Relaxed structures: Cd2Zn2Se3Te

In Cd2Zn2Se3Te, one Zn atom in 8 was replaced by Sb or Hg. All runs used one cell of 32 atoms, in which the atoms and the lattice relaxed.

Sb substituting for Zn in Cd2Zn2Se3Te (C2), 1 in 8, relaxed in r2SCAN:
32
Lattice="2.6824 6.0786 -5.427 -2.7452 6.0655 5.3809 13.4761 -0.0689 0.0473" pbc="T T T"
Cd 14.164 5.889 -4.75
Se 5.327 4.567 -3.908
Se 1.352 4.409 -2.74
Se 7.645 7.745 -2.749
Sb 10.184 6.553 -2.644
Zn 12.898 2.92 -2.107
Zn 5.854 6.194 -2.132
Zn 12.795 9.239 -2.134
Se 3.978 7.656 -1.491
Se 10.989 4.259 -1.28
Cd 8.729 2.919 -0.776
Cd 1.958 6.074 -0.745
Cd 8.724 9.087 -0.71
Te 6.731 4.764 -0.069
Te 0.085 1.654 0.008
Te 13.368 7.759 -0.028
Te 6.727 10.919 0.066
Cd 4.504 3.163 0.546
Cd 4.665 9.112 0.658
Cd 11.357 5.97 0.762
Se 9.576 1.612 1.42
Se 2.507 4.666 1.46
Se 9.313 7.564 1.45
Zn 0.652 9.19 2.046
Zn 0.664 3.138 2.113
Zn 7.398 6.136 2.1
Se 5.335 7.405 2.612
Se -1.324 4.481 2.715
Zn 3.319 6.124 3.296
Se 8.107 4.529 3.85
Se 1.398 7.637 3.829
Cd -0.534 6.025 4.723

Sb substituting for Zn in Cd2Zn2Se3Te (C2), 1 in 8, relaxed in PBEsol:
32
Lattice="2.6815 6.0315 -5.3843 -2.7249 6.0064 5.3347 13.3827 -0.0473 0.0264" pbc="T T T"
Cd 14.1 5.857 -4.743
Se 5.301 4.528 -3.893
Se 1.357 4.38 -2.718
Se 7.604 7.669 -2.718
Sb 10.152 6.544 -2.645
Zn 12.729 9.177 -2.154
Zn 12.815 2.924 -2.127
Zn 5.809 6.132 -2.117
Se 3.958 7.597 -1.476
Se 10.901 4.245 -1.305
Cd 8.66 2.917 -0.796
Cd 1.96 6.023 -0.731
Cd 8.677 9.02 -0.718
Te 6.677 4.723 -0.068
Te 13.278 7.704 -0.06
Te 0.08 1.653 0.002
Te 6.72 10.844 0.096
Cd 4.48 3.13 0.551
Cd 4.659 9.049 0.642
Cd 11.282 5.933 0.718
Se 9.547 1.625 1.354
Se 9.254 7.501 1.41
Se 2.501 4.623 1.454
Zn 0.656 9.104 2.02
Zn 0.658 3.116 2.096
Zn 7.353 6.093 2.077
Se 5.297 7.344 2.575
Se -1.314 4.452 2.688
Zn 3.305 6.072 3.282
Se 8.047 4.484 3.802
Se 1.391 7.566 3.801
Cd -0.538 5.982 4.681

Hg substituting for Zn in Cd2Zn2Se3Te (C2), 1 in 8, relaxed in r2SCAN:
32
Lattice="2.7043 6.0608 -5.4299 -2.7085 6.0535 5.4197 13.3664 -0.0046 0.0095" pbc="T T T"
Cd 14.049 6.046 -4.734
Se 5.301 4.608 -3.897
Hg 10.054 6.159 -3.317
Se 14.709 4.432 -2.729
Se 7.88 7.574 -2.694
Zn 12.726 3.105 -2.101
Zn 5.943 6.194 -2.101
Zn 12.719 9.259 -2.113
Se 4.024 7.632 -1.506
Se 10.847 4.522 -1.368
Cd 8.76 3.014 -0.709
Cd 2.004 6.052 -0.747
Cd 8.784 9.075 -0.703
Te 6.608 10.743 -0.135
Te 0.068 1.721 0.006
Te 6.688 4.774 -0.006
Te 13.334 7.815 0.003
Cd 4.571 3.074 0.69
Cd 4.558 9.034 0.71
Cd 11.298 6.051 0.774
Se 9.422 1.666 1.482
Se 2.549 4.646 1.462
Se 9.268 7.64 1.508
Zn 0.677 3.158 2.127
Zn 7.355 6.177 2.121
Zn 0.672 9.212 2.116
Se 5.331 7.471 2.711
Se -1.314 4.472 2.753
Zn 3.282 6.2 3.241
Se 8.069 4.617 3.916
Se 1.403 7.665 3.908
Cd -0.551 6.044 4.746

Hg substituting for Zn in Cd2Zn2Se3Te (C2), 1 in 8, relaxed in PBEsol:
32
Lattice="2.6846 6.0119 -5.3846 -2.6882 6.0052 5.3752 13.273 -0.004 0.0122" pbc="T T T"
Cd 13.953 5.999 -4.694
Se 5.267 4.569 -3.869
Hg 9.983 6.112 -3.284
Se 14.606 4.401 -2.705
Se 7.83 7.515 -2.669
Zn 12.635 3.081 -2.086
Zn 5.903 6.143 -2.084
Zn 12.628 9.184 -2.094
Se 3.994 7.568 -1.487
Se 10.767 4.487 -1.353
Cd 8.697 2.991 -0.699
Cd 1.988 6.004 -0.739
Cd 8.718 9.005 -0.692
Te 6.562 10.657 -0.132
Te 0.066 1.71 0.006
Te 6.642 4.734 -0.004
Te 13.242 7.752 0.007
Cd 4.544 3.05 0.686
Cd 4.531 8.963 0.704
Cd 11.223 6.004 0.767
Se 2.535 4.606 1.446
Se 9.356 1.647 1.468
Se 9.207 7.575 1.492
Zn 0.673 3.133 2.114
Zn 7.305 6.128 2.107
Zn 0.669 9.138 2.102
Se -1.306 4.44 2.73
Se 5.296 7.416 2.691
Zn 3.261 6.151 3.214
Se 8.01 4.578 3.892
Se 1.391 7.602 3.884
Cd -0.552 5.997 4.709
